Relaxed structures: PdCrO2

One point defect at a time was put into PdCrO2: O vacancy; H interstitial; B interstitial. The perfect cell has 32 atoms. Its lattice was held, and the atoms relaxed.

PdCrO2 (C2/m), spin-polarized, relaxed in LDA:
{"group": "C2/m", "cell": {"a": 4.735, "b": 2.888, "c": 6.226, "beta": 103.68}, "sites": [["Cr", "2d", 0, 0.5, 0.5], ["O", "4i", 0.1035, 0, 0.3274], ["Pd", "2a", 0, 0, 0]]}

A neutral O vacancy in PdCrO2 (C2/m), 32-atom cell, spin-polarized, relaxed in LDA:
31
Lattice="0 3.2068 6.0788 -5.7762 -4.7347 -0.0435 5.7762 -4.7347 -0.0435" pbc="T T T"
Pd -2.862 -4.753 -0.028
Pd 2.862 -4.753 -0.028
Pd 0 -4.742 -0.008
O -1.414 -7.115 1.913
O 1.414 -7.115 1.913
O -1.444 -2.362 1.948
O 1.444 -2.362 1.948
O -2.84 -4.771 1.967
O 0 -4.769 2.006
O 2.84 -4.771 1.967
O 0 0.073 2.014
Cr -2.902 -3.121 2.986
Cr 0 -3.1 3.003
Cr 2.902 -3.121 2.986
Cr -1.435 -0.748 3.004
Cr 1.435 -0.748 3.004
Cr 0 -7.729 3.055
Cr -1.393 -5.58 3.054
Cr 1.393 -5.58 3.054
O -1.447 -3.904 4.015
O 1.447 -3.904 4.015
O -2.869 -1.529 4.075
O 0 -1.502 4.074
O 2.869 -1.529 4.075
O -1.434 0.864 4.071
O 1.434 0.864 4.071
Pd 0 -6.272 5.615
Pd -1.425 -3.916 5.996
Pd 1.425 -3.916 5.996
Pd -1.441 0.851 6.044
Pd 1.441 0.851 6.044

A neutral B interstitial in PdCrO2 (C2/m), 32-atom cell, spin-polarized, relaxed in LDA:
33
Lattice="0 3.2068 6.0788 -5.7762 -4.7347 -0.0435 5.7762 -4.7347 -0.0435" pbc="T T T"
Pd 1.444 -7.159 0.029
Pd -1.497 -7.056 0.023
Pd 0.021 -4.808 -0.042
Pd 2.867 -4.808 -0.042
Pd -1.391 -2.322 0.067
Cr 1.444 -0.66 1.455
O -2.73 -4.675 1.846
O -0.033 -4.765 1.925
O 2.921 -4.765 1.925
O -0.158 0.06 1.889
O -1.514 -7.068 2.03
O 1.444 -7.121 2.022
O 1.444 -2.451 1.979
O -1.374 -2.333 2.073
Cr -1.456 -5.384 3.016
Cr 1.444 -5.407 2.972
Cr -2.828 -3.166 3.006
Cr 0.034 -3.239 3.042
Cr 2.854 -3.239 3.042
Cr 5.716 -3.166 3.006
Cr -1.432 -0.649 3.06
O 0.005 -6.252 3.943
O -2.893 -1.517 3.986
O 0.203 -1.473 4.011
O 2.685 -1.473 4.011
O 1.444 0.598 3.978
O 1.444 -3.92 4.137
O -1.429 -3.839 4.136
B 1.444 -0.806 4.181
O -1.459 0.896 4.179
Pd -2.676 -1.428 5.937
Pd 5.564 -1.428 5.937
Pd 1.444 0.653 6.048
